Relaxed structures: Mg

In pure Mg, a fraction x of the Mg atoms was replaced by Al. Every composition used one cell of 8 atoms, and the atoms and the lattice relaxed.

Mg5Al3 (Amm2), relaxed in PBEsol (VASP):
{"group": "Amm2", "cell": {"a": 4.989, "b": 6.029, "c": 10.499}, "sites": [["Al", "2a", 0, 0, 0.17], ["Al", "2b", 0.5, 0, 0.3304], ["Al", "2b", 0.5, 0, 0.8322], ["Mg", "2a", 0, 0, 0.6698], ["Mg", "4d", 0, 0.2495, 0.9146], ["Mg", "4e", 0.5, 0.2469, 0.0842]]}

Mg3Al5 (Amm2), relaxed in PBE (GPAW):
{"group": "Amm2", "cell": {"a": 4.839, "b": 5.969, "c": 10.282}, "sites": [["Al", "2b", 0.5, 0, 0.8358], ["Al", "4d", 0, 0.2395, 0.9188], ["Al", "4e", 0.5, 0.2462, 0.0792], ["Mg", "2a", 0, 0, 0.1667], ["Mg", "2a", 0, 0, 0.6649], ["Mg", "2b", 0.5, 0, 0.3365]]}

MgAl7 (P-6m2), relaxed in PBEsol (VASP):
{"group": "P-6m2", "cell": {"a": 5.777, "c": 4.671}, "sites": [["Al", "1f", "2/3", "1/3", 0.5], ["Al", "3j", 0.3332, 0.1666, 0], ["Al", "3k", 0.1624, 0.3247, 0.5], ["Mg", "1c", "1/3", "2/3", 0]]}

Al (P63/mmc), relaxed in PBE+D3 (CP2K):
{"group": "P6_3/mmc", "cell": {"a": 2.806, "c": 4.746}, "sites": [["Al", "2c", "1/3", "2/3", 0.25]]}
